Relaxed structures: Cd3In2SiO8

In Cd3In2SiO8, every Si atom was replaced by Ge or Sn. Each began in the structure of Cd3In2SiO8, and the atoms and the lattice relaxed within its symmetry.

Cd3In2SiO8 (Cm), unstable to distortion according to a learned potential, relaxed in LAK (VASP):
{"group": "Cm", "cell": {"a": 18.418, "b": 3.304, "c": 6.349, "beta": 98.7}, "sites": [["Cd", "2a", 0.0135, 0.5, 0.4991], ["Cd", "2a", 0.3334, 0, 0.1275], ["Cd", "2a", 0.3497, 0.5, 0.6434], ["In", "2a", 0.1725, 0, 0.3847], ["In", "2a", 0.1749, 0.5, 0.8927], ["O", "2a", 0.0464, 0, 0.2611], ["O", "2a", 0.0625, 0.5, 0.9316], ["O", "2a", 0.1467, 0.5, 0.559], ["O", "2a", 0.1928, 0, 0.0832], ["O", "2a", 0.2902, 0.5, 0.9078], ["O", "2a", 0.2937, 0, 0.4458], ["O", "2a", 0.4471, 0, 0.0514], ["O", "2a", 0.4706, 0.5, 0.718], ["Si", "2a", 0.006, 0, 0.9949]]}

Cd3In2GeO8 (Cm), unstable to distortion according to a learned potential, relaxed in LDA (VASP):
{"group": "Cm", "cell": {"a": 18.045, "b": 3.277, "c": 6.296, "beta": 97.92}, "sites": [["Cd", "2a", 0.1525, 0, 0.3649], ["Cd", "2a", 0.1689, 0.5, 0.8702], ["Cd", "2a", 0.4848, 0, 0.4947], ["Ge", "2a", 0.4955, 0.5, 0.0052], ["In", "2a", 0.3227, 0, 0.1083], ["In", "2a", 0.3282, 0.5, 0.6144], ["O", "2a", 0.033, 0, 0.3049], ["O", "2a", 0.0552, 0.5, 0.9415], ["O", "2a", 0.2067, 0, 0.0898], ["O", "2a", 0.2073, 0.5, 0.5557], ["O", "2a", 0.3069, 0.5, 0.9177], ["O", "2a", 0.3511, 0, 0.437], ["O", "2a", 0.4367, 0, 0.0776], ["O", "2a", 0.4506, 0.5, 0.7181]]}

Cd3In2GeO8 (Cm), unstable to distortion according to a learned potential, relaxed in PBE (SIESTA):
{"group": "Cm", "cell": {"a": 18.599, "b": 3.435, "c": 6.384, "beta": 97.74}, "sites": [["Cd", "2a", 0.015, 0.5, 0.5054], ["Cd", "2a", 0.3297, 0, 0.1212], ["Cd", "2a", 0.3457, 0.5, 0.6307], ["Ge", "2a", 0.0045, 0, 0.9976], ["In", "2a", 0.1731, 0, 0.387], ["In", "2a", 0.1766, 0.5, 0.893], ["O", "2a", 0.0514, 0, 0.2867], ["O", "2a", 0.0624, 0.5, 0.9133], ["O", "2a", 0.1507, 0.5, 0.5595], ["O", "2a", 0.1931, 0, 0.0776], ["O", "2a", 0.2927, 0.5, 0.9114], ["O", "2a", 0.2936, 0, 0.4438], ["O", "2a", 0.4466, 0, 0.0778], ["O", "2a", 0.4649, 0.5, 0.6951]]}

Cd3In2SnO8 (Cm), relaxed in LAK (VASP):
{"group": "Cm", "cell": {"a": 18.672, "b": 3.486, "c": 6.39, "beta": 96.66}, "sites": [["Cd", "2a", 0.0148, 0.5, 0.509], ["Cd", "2a", 0.3289, 0, 0.1169], ["Cd", "2a", 0.3416, 0.5, 0.6186], ["In", "2a", 0.1732, 0, 0.3879], ["In", "2a", 0.1784, 0.5, 0.8931], ["O", "2a", 0.0557, 0, 0.3054], ["O", "2a", 0.0638, 0.5, 0.9035], ["O", "2a", 0.1594, 0.5, 0.5623], ["O", "2a", 0.1876, 0, 0.0713], ["O", "2a", 0.2915, 0, 0.4377], ["O", "2a", 0.2933, 0.5, 0.914], ["O", "2a", 0.4467, 0, 0.0952], ["O", "2a", 0.4604, 0.5, 0.6848], ["Sn", "2a", 0.0047, 0, 0.0003]]}

Cd3In2SnO8 (Cm), relaxed in PBE (SIESTA):
{"group": "Cm", "cell": {"a": 18.691, "b": 3.542, "c": 6.419, "beta": 96.53}, "sites": [["Cd", "2a", 0.0152, 0.5, 0.51], ["Cd", "2a", 0.3269, 0, 0.1131], ["Cd", "2a", 0.3412, 0.5, 0.6151], ["In", "2a", 0.174, 0, 0.3891], ["In", "2a", 0.1788, 0.5, 0.8923], ["O", "2a", 0.0559, 0, 0.3121], ["O", "2a", 0.0634, 0.5, 0.8991], ["O", "2a", 0.1584, 0.5, 0.5606], ["O", "2a", 0.1897, 0, 0.0702], ["O", "2a", 0.2928, 0, 0.4383], ["O", "2a", 0.2946, 0.5, 0.9131], ["O", "2a", 0.4458, 0, 0.1061], ["O", "2a", 0.4597, 0.5, 0.6794], ["Sn", "2a", 0.0036, 0, 0.0016]]}

Cd3In2GeO8 (Cm), held on the lattice of Cd3In2SiO8, relaxed in LDA (VASP):
{"group": "Cm", "cell": {"a": 17.86, "b": 3.168, "c": 6.342, "beta": 98.71}, "sites": [["Cd", "2a", 0.0136, 0.5, 0.4969], ["Cd", "2a", 0.3328, 0, 0.1428], ["Cd", "2a", 0.3485, 0.5, 0.6462], ["Ge", "2a", 0.0045, 0, 0.9889], ["In", "2a", 0.1711, 0, 0.3845], ["In", "2a", 0.178, 0.5, 0.8905], ["O", "2a", 0.0484, 0, 0.2763], ["O", "2a", 0.0642, 0.5, 0.926], ["O", "2a", 0.1468, 0.5, 0.5671], ["O", "2a", 0.1947, 0, 0.0888], ["O", "2a", 0.2926, 0, 0.447], ["O", "2a", 0.2943, 0.5, 0.9139], ["O", "2a", 0.4425, 0, 0.0421], ["O", "2a", 0.4679, 0.5, 0.689]]}

Cd3In2GeO8 (Cm), held on the lattice of Cd3In2SiO8, relaxed in PBE (SIESTA):
{"group": "Cm", "cell": {"a": 18.41, "b": 3.305, "c": 6.429, "beta": 98.98}, "sites": [["Cd", "2a", 0.1525, 0, 0.3536], ["Cd", "2a", 0.1685, 0.5, 0.8615], ["Cd", "2a", 0.4861, 0, 0.5023], ["Ge", "2a", 0.4954, 0.5, 0.0109], ["In", "2a", 0.3223, 0, 0.1069], ["In", "2a", 0.3278, 0.5, 0.6131], ["O", "2a", 0.0337, 0, 0.3156], ["O", "2a", 0.0568, 0.5, 0.9504], ["O", "2a", 0.2064, 0, 0.0838], ["O", "2a", 0.2066, 0.5, 0.551], ["O", "2a", 0.3052, 0.5, 0.9133], ["O", "2a", 0.352, 0, 0.4352], ["O", "2a", 0.4365, 0, 0.0823], ["O", "2a", 0.4502, 0.5, 0.72]]}
